Relaxed structures: CdZnC2S6

In CdZnC2S6, every Zn atom was replaced by Mg, Co or Hg. Each began in the structure of CdZnC2S6, and the atoms and the lattice relaxed within its symmetry.

CdZnC2S6 (R-3), unstable to distortion according to a learned potential, relaxed in r2SCAN+rVV10 (VASP):
{"group": "R-3", "cell": {"a": 5.864, "c": 18.465}, "sites": [["C", "6c", 0, 0, 0.254], ["Cd", "3b", 0, 0, 0.5], ["S", "18f", 0.0193, 0.2995, 0.747], ["Zn", "3a", 0, 0, 0]]}

CdHgC2S6 (R-3), unstable to distortion according to a learned potential, relaxed in r2SCAN (GPAW):
{"group": "R-3", "cell": {"a": 6.05, "c": 19.444}, "sites": [["C", "6c", 0, 0, 0.2489], ["Cd", "3b", 0, 0, 0.5], ["Hg", "3a", 0, 0, 0], ["S", "18f", 0.0044, 0.2844, 0.2492]]}

CdHgC2S6 (R-3), unstable to distortion according to a learned potential, relaxed in r2SCAN+rVV10 (VASP):
{"group": "R-3", "cell": {"a": 6.037, "c": 19.168}, "sites": [["C", "6c", 0, 0, 0.2491], ["Cd", "3b", 0, 0, 0.5], ["Hg", "3a", 0, 0, 0], ["S", "18f", 0.0035, 0.7197, 0.2494]]}
